Relaxed structures: InGaN2

In InGaN2, a fraction x of the Ga atoms was replaced by Al. Every composition used one cell of 8 atoms with 2 of these sites, and the atoms and the lattice relaxed.

In2AlGaN4 (P3m1), relaxed in PBEsol (ABINIT):
{"group": "P3m1", "cell": {"a": 3.332, "c": 10.959}, "sites": [["Al", "1b", "1/3", "2/3", 0.4978], ["Ga", "1b", "1/3", "2/3", 0.998], ["In", "1c", "2/3", "1/3", 0.2501], ["In", "1c", "2/3", "1/3", 0.7457], ["N", "1b", "1/3", "2/3", 0.3272], ["N", "1b", "1/3", "2/3", 0.8224], ["N", "1c", "2/3", "1/3", 0.0521], ["N", "1c", "2/3", "1/3", 0.5468]]}
